Relaxed structures: WPtNi2

One point defect at a time was put into WPtNi2: W-on-Ni antisite (site 2 of 2); Ni-on-Pt antisite. The perfect cell has 36 atoms. Its lattice was held, and the atoms relaxed.

WPtNi2 (I-4m2), relaxed in PBEsol:
{"group": "I-4m2", "cell": {"a": 3.644, "c": 7.665}, "sites": [["Ni", "2b", 0, 0, 0.5], ["Ni", "2c", 0, 0.5, 0.25], ["Pt", "2d", 0, 0.5, 0.75], ["W", "2a", 0, 0, 0]]}

A neutral W-on-Ni antisite (site 2 of 2) in WPtNi2 (I-4m2), 36-atom cell, relaxed in r2SCAN:
{"group": "I-4m2", "cell": {"a": 10.959, "c": 7.704}, "sites": [["Ni", "2c", 0, 0.5, 0.25], ["Ni", "8g", 0.1644, 0.1644, 0.5], ["Ni", "8h", 0.1659, 0.3341, 0.75], ["Ni", "8i", 0, 0.1681, 0.2451], ["Ni", "8i", 0, 0.334, 0.9972], ["Pt", "2b", 0, 0, 0.5], ["Pt", "8g", 0.1723, 0.1723, 0], ["Pt", "8i", 0, 0.334, 0.4963], ["W", "2a", 0, 0, 0], ["W", "2d", 0, 0.5, 0.75], ["W", "8h", 0.1668, 0.3332, 0.25], ["W", "8i", 0, 0.1686, 0.749]]}

A neutral W-on-Ni antisite (site 2 of 2) in WPtNi2 (I-4m2), 36-atom cell, relaxed in PBEsol:
{"group": "I-4m2", "cell": {"a": 10.932, "c": 7.665}, "sites": [["Ni", "2c", 0, 0.5, 0.25], ["Ni", "8g", 0.1645, 0.1645, 0.5], ["Ni", "8h", 0.166, 0.334, 0.75], ["Ni", "8i", 0, 0.1676, 0.2453], ["Ni", "8i", 0, 0.334, 0.9975], ["Pt", "2b", 0, 0, 0.5], ["Pt", "8g", 0.172, 0.172, 0], ["Pt", "8i", 0, 0.3339, 0.4965], ["W", "2a", 0, 0, 0], ["W", "2d", 0, 0.5, 0.75], ["W", "8h", 0.1666, 0.3334, 0.25], ["W", "8i", 0, 0.1689, 0.7487]]}

A neutral Ni-on-Pt antisite in WPtNi2 (I-4m2), 36-atom cell, relaxed in r2SCAN:
{"group": "I-4m2", "cell": {"a": 10.959, "c": 7.704}, "sites": [["Ni", "2b", 0, 0, 0.5], ["Ni", "2c", 0, 0.5, 0.25], ["Ni", "2d", 0, 0.5, 0.75], ["Ni", "8g", 0.1667, 0.1667, 0], ["Ni", "8h", 0.1641, 0.3359, 0.75], ["Ni", "8i", 0, 0.1675, 0.2482], ["Ni", "8i", 0, 0.3371, 0.5063], ["Pt", "8h", 0.1664, 0.3336, 0.25], ["Pt", "8i", 0, 0.1671, 0.7503], ["W", "2a", 0, 0, 0], ["W", "8g", 0.1667, 0.1667, 0.5], ["W", "8i", 0, 0.3368, 0.9951]]}

A neutral Ni-on-Pt antisite in WPtNi2 (I-4m2), 36-atom cell, relaxed in PBEsol:
{"group": "I-4m2", "cell": {"a": 10.932, "c": 7.665}, "sites": [["Ni", "2b", 0, 0, 0.5], ["Ni", "2c", 0, 0.5, 0.25], ["Ni", "2d", 0, 0.5, 0.75], ["Ni", "8g", 0.1667, 0.1667, 0], ["Ni", "8h", 0.1643, 0.3357, 0.75], ["Ni", "8i", 0, 0.1676, 0.2482], ["Ni", "8i", 0, 0.3368, 0.506], ["Pt", "8h", 0.1664, 0.3336, 0.25], ["Pt", "8i", 0, 0.1671, 0.7503], ["W", "2a", 0, 0, 0], ["W", "8g", 0.1667, 0.1667, 0.5], ["W", "8i", 0, 0.3367, 0.9953]]}
